Relaxed structures: TiPt3S3Se5

One point defect at a time was put into TiPt3S3Se5: S-on-Se antisite (site 2 of 5); Se vacancy (site 5 of 5). The perfect cell has 24 atoms. Its lattice was held, and the atoms relaxed.

TiPt3S3Se5 (Cm), relaxed in rVV10:
{"group": "Cm", "cell": {"a": 22.791, "b": 3.683, "c": 6.274, "beta": 103.75}, "sites": [["Pt", "2a", 0.2515, 0.5, 0.7532], ["Pt", "2a", 0.2515, 0, 0.2544], ["Pt", "2a", 0.4994, 0.5, 0.9735], ["S", "2a", 0.1972, 0, 0.8728], ["S", "2a", 0.3054, 0, 0.6335], ["S", "2a", 0.43, 0.5, 0.5947], ["Se", "2a", 0.0578, 0, 0.3784], ["Se", "2a", 0.0723, 0.5, 0.8889], ["Se", "2a", 0.1866, 0.5, 0.3624], ["Se", "2a", 0.3167, 0.5, 0.1456], ["Se", "2a", 0.4378, 0, 0.1008], ["Ti", "2a", 0.4937, 0, 0.5419]]}

A neutral S-on-Se antisite (site 2 of 5) in TiPt3S3Se5 (Cm), 24-atom cell, relaxed in r2SCAN+D3(BJ):
24
Lattice="-1.7566 -3.6052 5.8819 1.7566 -3.6052 -5.8819 10.0144 1.8026 5.7358" pbc="T T T"
S 1.652 -3.605 -1.58
S 7.207 -3.607 -0.246
Se 4.427 -1.81 0
Pt 11.716 -1.802 0.029
Pt 5.488 -3.605 1.372
S 9.69 -1.802 1.443
Se 1.207 -5.399 1.461
Se 1.207 -1.811 1.459
Se 6.551 -5.413 2.735
Se 6.548 -1.797 2.739
S 3.762 -3.606 3.004
S 3.757 0.001 3.002
Pt 4.611 -5.409 4.318
Pt 4.608 -1.802 4.318
Se 0.035 -3.605 4.356
Se 8.967 -3.621 4.474
Se 8.968 0.015 4.475
S 5.447 -3.603 5.636
Se 2.669 -1.795 5.884
Pt 9.97 -1.803 5.856
Pt 3.722 -3.605 7.25
S 8.013 -1.803 7.328
Ti 9.11 -3.653 8.434
Ti 9.11 0.048 8.434

A neutral S-on-Se antisite (site 2 of 5) in TiPt3S3Se5 (Cm), 24-atom cell, relaxed in rVV10:
24
Lattice="-1.7902 -3.6826 6.0137 1.7902 -3.6826 -6.0137 9.836 1.8413 5.7538" pbc="T T T"
Pt 1.737 -3.683 -5.839
S 1.675 -3.682 -1.637
S 7.141 -3.685 -0.303
Se 4.315 -1.849 -0.051
Pt 5.401 -3.682 1.353
S 9.52 -1.841 1.376
Se 1.234 -5.516 1.502
Se 1.232 -1.852 1.499
Se 6.492 -5.53 2.75
Se 6.487 -1.835 2.755
S 3.653 -3.684 3.026
S 3.648 0.001 3.023
Pt 4.508 -5.525 4.367
Se 0.04 -3.683 4.436
Se 8.776 -3.702 4.443
Pt 4.503 -1.84 4.367
Se 8.776 0.018 4.444
S 5.349 -3.68 5.71
Pt 9.791 -1.843 5.87
Se 2.523 -1.834 5.966
Pt 3.601 -3.683 7.361
S 7.826 -1.841 7.405
Ti 8.926 -3.743 8.493
Ti 8.925 0.065 8.495

A neutral Se vacancy (site 5 of 5) in TiPt3S3Se5 (Cm), 24-atom cell, relaxed in r2SCAN+D3(BJ):
23
Lattice="-1.7566 -3.6052 5.8819 1.7566 -3.6052 -5.8819 10.0144 1.8026 5.7358" pbc="T T T"
Se 1.809 -3.619 -1.536
S 7.195 -3.6 -0.25
Se 4.423 -1.802 0.02
Pt 11.713 -1.8 0.014
Pt -0.036 -3.608 0.166
Pt 5.441 -3.592 1.365
Se 1.216 -5.417 1.462
Se 1.202 -1.793 1.467
S 9.7 -1.794 1.457
Se 6.535 -5.408 2.737
S 3.763 -3.585 2.993
S 3.764 -0.019 2.994
Pt 4.586 -5.408 4.308
Se 0.04 -3.593 4.349
Pt 4.575 -1.802 4.288
Se 8.98 -3.595 4.467
Se 8.991 -0.01 4.468
S 5.438 -3.61 5.632
Se 2.669 -1.803 5.897
Pt 3.685 -3.618 7.248
S 7.96 -1.812 7.327
Ti 9.101 -3.607 8.406
Ti 9.08 0.002 8.391

A neutral Se vacancy (site 5 of 5) in TiPt3S3Se5 (Cm), 24-atom cell, relaxed in rVV10:
23
Lattice="-1.7902 -3.6826 6.0137 1.7902 -3.6826 -6.0137 9.836 1.8413 5.7538" pbc="T T T"
Se 1.838 -3.704 -1.577
S 7.14 -3.681 -0.314
Pt 11.567 -1.838 -0.089
Se 4.331 -1.84 -0.034
Pt -0.041 -3.687 0.177
Pt 5.365 -3.673 1.334
S 9.528 -1.831 1.407
Se 1.236 -5.532 1.513
Se 1.22 -1.833 1.517
Se 6.483 -5.523 2.737
S 3.675 -3.66 3.008
S 3.675 -0.02 3.009
Pt 4.499 -5.523 4.35
Pt 4.481 -1.84 4.332
Se 0.039 -3.664 4.437
Se 8.784 -3.676 4.447
Se 8.803 -0.008 4.447
S 5.349 -3.683 5.701
Se 2.5 -1.841 5.959
Pt 3.574 -3.691 7.348
S 7.757 -1.853 7.409
Ti 8.904 -3.687 8.47
Ti 8.88 0.003 8.453
